Relaxed structures: BaBe2ZnB2O6F2

In BaBe2ZnB2O6F2, every Zn atom was replaced by Mg, Ni or Cd. Each began in the structure of BaBe2ZnB2O6F2, and the atoms and the lattice relaxed within its symmetry.

BaBe2ZnB2O6F2 (P-3), relaxed in PBEsol (Quantum ESPRESSO):
{"group": "P-3", "cell": {"a": 4.603, "c": 7.635}, "sites": [["B", "2d", "1/3", "2/3", 0.672], ["Ba", "1a", 0, 0, 0], ["Be", "2d", "1/3", "2/3", 0.2751], ["F", "2d", "1/3", "2/3", 0.0628], ["O", "6g", 0.0262, 0.3736, 0.6727], ["Zn", "1b", 0, 0, 0.5]]}

BaBe2MgB2O6F2 (P-3), relaxed in PBEsol (Quantum ESPRESSO):
{"group": "P-3", "cell": {"a": 4.595, "c": 7.65}, "sites": [["B", "2d", "1/3", "2/3", 0.672], ["Ba", "1a", 0, 0, 0], ["Be", "2d", "1/3", "2/3", 0.2756], ["F", "2d", "1/3", "2/3", 0.0636], ["Mg", "1b", 0, 0, 0.5], ["O", "6g", 0.0263, 0.3721, 0.6715]]}

BaBe2MgB2O6F2 (P-3), relaxed in r2SCAN (VASP):
{"group": "P-3", "cell": {"a": 4.589, "c": 7.673}, "sites": [["B", "2d", "1/3", "2/3", 0.6709], ["Ba", "1a", 0, 0, 0], ["Be", "2d", "1/3", "2/3", 0.2772], ["F", "2d", "1/3", "2/3", 0.0649], ["Mg", "1b", 0, 0, 0.5], ["O", "6g", 0.0263, 0.3726, 0.6701]]}

BaBe2NiB2O6F2 (P-3), spin-polarized, relaxed in PBEsol (Quantum ESPRESSO):
{"group": "P-3", "cell": {"a": 4.576, "c": 7.597}, "sites": [["B", "2d", "1/3", "2/3", 0.6672], ["Ba", "1a", 0, 0, 0], ["Be", "2d", "1/3", "2/3", 0.2793], ["F", "2d", "1/3", "2/3", 0.0658], ["Ni", "1b", 0, 0, 0.5], ["O", "6g", 0.0268, 0.3693, 0.6688]]}

BaBe2NiB2O6F2 (P-3), spin-polarized, relaxed in r2SCAN (VASP):
{"group": "P-3", "cell": {"a": 4.581, "c": 7.64}, "sites": [["B", "2d", "1/3", "2/3", 0.6681], ["Ba", "1a", 0, 0, 0], ["Be", "2d", "1/3", "2/3", 0.2792], ["F", "2d", "1/3", "2/3", 0.0659], ["Ni", "1b", 0, 0, 0.5], ["O", "6g", 0.0264, 0.3716, 0.669]]}

BaBe2CdB2O6F2 (P-3), relaxed in PBEsol (Quantum ESPRESSO):
{"group": "P-3", "cell": {"a": 4.683, "c": 7.88}, "sites": [["B", "2d", "1/3", "2/3", 0.6902], ["Ba", "1a", 0, 0, 0], ["Be", "2d", "1/3", "2/3", 0.259], ["Cd", "1b", 0, 0, 0.5], ["F", "2d", "1/3", "2/3", 0.0537], ["O", "6g", 0.0247, 0.3874, 0.6894]]}

BaBe2CdB2O6F2 (P-3), relaxed in r2SCAN (VASP):
{"group": "P-3", "cell": {"a": 4.686, "c": 7.913}, "sites": [["B", "2d", "1/3", "2/3", 0.6901], ["Ba", "1a", 0, 0, 0], ["Be", "2d", "1/3", "2/3", 0.2595], ["Cd", "1b", 0, 0, 0.5], ["F", "2d", "1/3", "2/3", 0.0542], ["O", "6g", 0.0244, 0.3898, 0.689]]}

BaBe2CdB2O6F2 (P-3), held on the lattice of BaBe2ZnB2O6F2, relaxed in HSE06 (VASP):
{"group": "P-3", "cell": {"a": 4.597, "c": 7.783}, "sites": [["B", "2d", "1/3", "2/3", 0.6934], ["Ba", "1a", 0, 0, 0], ["Be", "2d", "1/3", "2/3", 0.2551], ["Cd", "1b", 0, 0, 0.5], ["F", "2d", "1/3", "2/3", 0.0488], ["O", "6g", 0.023, 0.385, 0.692]]}

BaBe2CdB2O6F2 (P-3), held on the lattice of BaBe2ZnB2O6F2, relaxed in PBEsol (Quantum ESPRESSO):
{"group": "P-3", "cell": {"a": 4.603, "c": 7.634}, "sites": [["B", "2d", "1/3", "2/3", 0.6949], ["Ba", "1a", 0, 0, 0], ["Be", "2d", "1/3", "2/3", 0.253], ["Cd", "1b", 0, 0, 0.5], ["F", "2d", "1/3", "2/3", 0.0426], ["O", "6g", 0.0227, 0.383, 0.6933]]}

BaBe2CdB2O6F2 (P-3), held on the lattice of BaBe2ZnB2O6F2, relaxed in r2SCAN (VASP):
{"group": "P-3", "cell": {"a": 4.603, "c": 7.676}, "sites": [["B", "2d", "1/3", "2/3", 0.6945], ["Ba", "1a", 0, 0, 0], ["Be", "2d", "1/3", "2/3", 0.2538], ["Cd", "1b", 0, 0, 0.5], ["F", "2d", "1/3", "2/3", 0.0437], ["O", "6g", 0.0224, 0.3853, 0.6928]]}
